Relaxed structures: Hf2Sn2S3Se5

One point defect at a time was put into Hf2Sn2S3Se5: Sn-on-Hf antisite (site 1 of 2); Hf interstitial. The perfect cell has 36 atoms. Its lattice was held, and the atoms relaxed.

Hf2Sn2S3Se5 (P3m1), relaxed in r2SCAN+D3(BJ) (VASP):
{"group": "P3m1", "cell": {"a": 3.732, "c": 24.424}, "sites": [["Hf", "1a", 0, 0, 0.7583], ["Hf", "1a", 0, 0, 0.9928], ["S", "1b", "1/3", "2/3", 0.9373], ["S", "1c", "2/3", "1/3", 0.3101], ["S", "1c", "2/3", "1/3", 0.8139], ["Se", "1b", "1/3", "2/3", 0.1855], ["Se", "1b", "1/3", "2/3", 0.4344], ["Se", "1b", "1/3", "2/3", 0.6936], ["Se", "1c", "2/3", "1/3", 0.0576], ["Se", "1c", "2/3", "1/3", 0.5657], ["Sn", "1a", 0, 0, 0.2509], ["Sn", "1a", 0, 0, 0.5]]}

Hf2Sn2S3Se5 (P3m1), relaxed in rev-vdW-DF2 (VASP):
{"group": "P3m1", "cell": {"a": 3.743, "c": 24.219}, "sites": [["Hf", "1a", 0, 0, 0.0073], ["Hf", "1a", 0, 0, 0.2416], ["S", "1b", "1/3", "2/3", 0.0636], ["S", "1c", "2/3", "1/3", 0.1852], ["S", "1c", "2/3", "1/3", 0.6879], ["Se", "1b", "1/3", "2/3", 0.3078], ["Se", "1b", "1/3", "2/3", 0.5677], ["Se", "1b", "1/3", "2/3", 0.8162], ["Se", "1c", "2/3", "1/3", 0.4325], ["Se", "1c", "2/3", "1/3", 0.9411], ["Sn", "1a", 0, 0, 0.5001], ["Sn", "1a", 0, 0, 0.7489]]}

A neutral Sn-on-Hf antisite (site 1 of 2) in Hf2Sn2S3Se5 (P3m1), 36-atom cell, relaxed in r2SCAN+D3(BJ) (VASP):
{"group": "P31m", "cell": {"a": 6.464, "c": 24.424}, "sites": [["Hf", "1a", 0, 0, 0.2427], ["Hf", "2b", "1/3", "2/3", 0.0107], ["Hf", "2b", "1/3", "2/3", 0.2429], ["S", "3c", 0, 0.3334, 0.6888], ["S", "3c", 0, 0.3336, 0.1872], ["S", "3c", 0, 0.6703, 0.0638], ["Se", "3c", 0, 0.3332, 0.4342], ["Se", "3c", 0, 0.3466, 0.9417], ["Se", "3c", 0, 0.6665, 0.5655], ["Se", "3c", 0, 0.6667, 0.8134], ["Se", "3c", 0, 0.6669, 0.3076], ["Sn", "1a", 0, 0, 0.5], ["Sn", "1a", 0, 0, 0.7479], ["Sn", "1a", 0, 0, 0.9996], ["Sn", "2b", "1/3", "2/3", 0.4999], ["Sn", "2b", "1/3", "2/3", 0.748]]}

A neutral Sn-on-Hf antisite (site 1 of 2) in Hf2Sn2S3Se5 (P3m1), 36-atom cell, relaxed in rev-vdW-DF2 (VASP):
{"group": "P31m", "cell": {"a": 6.484, "c": 24.219}, "sites": [["Hf", "1a", 0, 0, 0.7575], ["Hf", "2b", "1/3", "2/3", 0.7572], ["Hf", "2b", "1/3", "2/3", 0.988], ["S", "3c", 0, 0.33, 0.935], ["S", "3c", 0, 0.6663, 0.8136], ["S", "3c", 0, 0.6664, 0.3132], ["Se", "3c", 0, 0.3331, 0.6911], ["Se", "3c", 0, 0.3331, 0.1849], ["Se", "3c", 0, 0.3334, 0.4324], ["Se", "3c", 0, 0.6475, 0.06], ["Se", "3c", 0, 0.6667, 0.5675], ["Sn", "1a", 0, 0, 0.0029], ["Sn", "1a", 0, 0, 0.2525], ["Sn", "1a", 0, 0, 0.4999], ["Sn", "2b", "1/3", "2/3", 0.2521], ["Sn", "2b", "1/3", "2/3", 0.4999]]}

A neutral Hf interstitial in Hf2Sn2S3Se5 (P3m1), 36-atom cell, relaxed in r2SCAN+D3(BJ) (VASP):
{"group": "P31m", "cell": {"a": 6.464, "c": 24.424}, "sites": [["Hf", "1a", 0, 0, 0.0117], ["Hf", "1a", 0, 0, 0.2444], ["Hf", "1a", 0, 0, 0.651], ["Hf", "2b", "1/3", "2/3", 0.0111], ["Hf", "2b", "1/3", "2/3", 0.2449], ["S", "3c", 0, 0.3338, 0.1892], ["S", "3c", 0, 0.367, 0.6824], ["S", "3c", 0, 0.6661, 0.0668], ["Se", "3c", 0, 0.3325, 0.9465], ["Se", "3c", 0, 0.3401, 0.4356], ["Se", "3c", 0, 0.6506, 0.8198], ["Se", "3c", 0, 0.6673, 0.3095], ["Se", "3c", 0, 0.6837, 0.5702], ["Sn", "1a", 0, 0, 0.4963], ["Sn", "1a", 0, 0, 0.7688], ["Sn", "2b", "1/3", "2/3", 0.5027], ["Sn", "2b", "1/3", "2/3", 0.7496]]}

A neutral Hf interstitial in Hf2Sn2S3Se5 (P3m1), 36-atom cell, relaxed in rev-vdW-DF2 (VASP):
{"group": "P31m", "cell": {"a": 6.484, "c": 24.219}, "sites": [["Hf", "1a", 0, 0, 0.3493], ["Hf", "1a", 0, 0, 0.7567], ["Hf", "1a", 0, 0, 0.9872], ["Hf", "2b", "1/3", "2/3", 0.756], ["Hf", "2b", "1/3", "2/3", 0.9879], ["S", "3c", 0, 0.3341, 0.9315], ["S", "3c", 0, 0.6339, 0.3181], ["S", "3c", 0, 0.6661, 0.8126], ["Se", "3c", 0, 0.3184, 0.4294], ["Se", "3c", 0, 0.3324, 0.6901], ["Se", "3c", 0, 0.3495, 0.1761], ["Se", "3c", 0, 0.6604, 0.5683], ["Se", "3c", 0, 0.6678, 0.0539], ["Sn", "1a", 0, 0, 0.2293], ["Sn", "1a", 0, 0, 0.5049], ["Sn", "2b", "1/3", "2/3", 0.2482], ["Sn", "2b", "1/3", "2/3", 0.4996]]}
